GaAl4As4P (R3m)

GaAl4As4P was derived from GaAl4As4Sb (R3m; itself made from AlAs by substitution) by replacing Sb by P.

The geometry is from PBEsol (our DFT code, 420 eV cutoff) under symmetry constraints. Single-point runs followed with rSCAN (VASP). Values from the machine-learned potential MACE-MPA-0 follow a separate relaxation.

Computing times, on virtual CPUs of a shared Intel Xeon (Granite Rapids) server
Method | k-points | One run
PBEsol (our DFT code) | 9×9×9 | 2.2 min on 2 CPUs
rSCAN (VASP) | 9×9×9 | not given
MACE-MPA-0 | n/a | under 1 s on 1 CPU
One run is the wall time to compute the 10-atom cell from scratch, at fixed geometry with those k-points, plus any analysis of its bands, orbitals and charges, which differs between methods.

The formation energy's elemental references include orthorhombic P.

Band gap (eV): PBEsol gives 1.24, rSCAN gives 1.69
Formation energy (eV/atom): PBEsol gives −0.428, MACE-MPA-0 gives −0.474
Volume per atom (Å³): PBEsol gives 22.30, MACE-MPA-0 gives 22.89
Bulk modulus (GPa): MACE-MPA-0 gives 84
Highest TO phonon at Γ (cm⁻¹): PBEsol gives 435, MACE-MPA-0 gives 409

In PBEsol the gap is direct; the valence edge is mainly As p; the conduction edge is mainly Ga s and P s.

At 0 K, PBEsol finds no imaginary vibration at the zone centre.

The crystal is trigonal (R3m). Its primitive cell in extended XYZ format, in Å:
10
Lattice="1.9899 3.4466 0 -1.9899 3.4466 0 0 -2.2977 16.2553" pbc="T T T"
Al 0 0 0.04
Al 0 2.298 13.004
Al 0 0 9.711
Al 0 2.298 3.328
Ga 0 4.595 6.43
As 0 2.298 15.459
As 0 0 12.168
As 0 4.595 8.883
As 0 0 2.494
P 0 2.298 5.695

Ga has 1 As at 2.45 and 3 P at 2.41 Å.